Orthorhombic ZrFe6Ga6 from first principles

The starting structure is Materials Project mp-1103910.

VASP relaxed the atoms and the lattice in PBE, with PBE PAW potentials (Fe_pv, Ga_d, Zr_sv), a 520 eV cutoff, Gaussian smearing of 0.1 eV and 6×6×6 k-points along the computed cell's own vectors. The spins are collinear and spin–orbit coupling is left out, so no moment has an orbital part. An atom's moment is the part within a sphere round it, so the atoms' moments needn't add up to the cell's. In a test, such moments on V to Ni lay typically 0.2 to 0.4 μB from measured ordered moments. In a test, a search of spin orders like the one below ended with antiparallel spins for three in four known antiferromagnets, and with parallel ones for seven in eight ferromagnets.

Computing times, on virtual CPUs of a shared Intel Xeon server
Method | k-points | Work | Runs | Total CPU time
PBE (VASP) | 6×6×6 | 1 cell of 13 atoms, relaxed | 6 | 7.1 h
A total includes any relaxation, mostly from another method's geometry, and further runs for band edges, spin states, other properties or references, whose cells and meshes can differ.

The PBE formation energy is against the pure elements, each relaxed by the same method, and has no fitted corrections. In a test on known compounds, such values lay typically 0.05 eV per atom from measured enthalpies, and over 0.18 in one case of ten. It doesn't show whether the crystal is stable against other compounds.

The crystal is orthorhombic (Immm). Its 13-atom cell in extended XYZ format, in Å:
13
Lattice="-2.4936 4.2147 4.2872 2.4936 -4.2147 4.2872 2.4936 4.2147 -4.2872" pbc="T T T"
Fe 0 2.164 4.287
Fe 2.494 2.05 0
Fe 1.247 2.107 -2.144
Fe 1.247 -2.107 2.144
Fe -1.247 2.107 2.144
Fe 1.247 2.107 2.144
Ga 0 2.785 0
Ga 0 5.645 0
Ga 0 0 5.646
Ga 0 0 2.928
Ga 2.494 0 1.52
Ga 0 4.215 2.768
Zr 0 0 0

Spin moments in μB, in the same order of atoms:
PBE: 1.93 1.93 1.92 1.92 1.92 1.92 −0.04 −0.04 −0.06 −0.06 −0.06 −0.06 −0.11

Net spin moment of the 13-atom cell: PBE gives 10.93 μB
Formation energy: PBE gives −0.303 eV/atom
Volume: PBE gives 13.86 Å³ per atom

In PBE the state given has parallel spins, and no gap or one of under 0.1 eV. Its spins started with sizes of 3 μB on Fe. The crystal was first relaxed from a start with parallel spins, and two other patterns of signs were then tried at that geometry. The first state is the one given. The nearest other had antiparallel spins that cancel, and lay 16 meV per atom of Fe above it. An order that wasn't tried may lie lower. The relaxation kept the symmetry of the atoms and their starting spins. Any distortions of under 0.02 Å were then averaged out.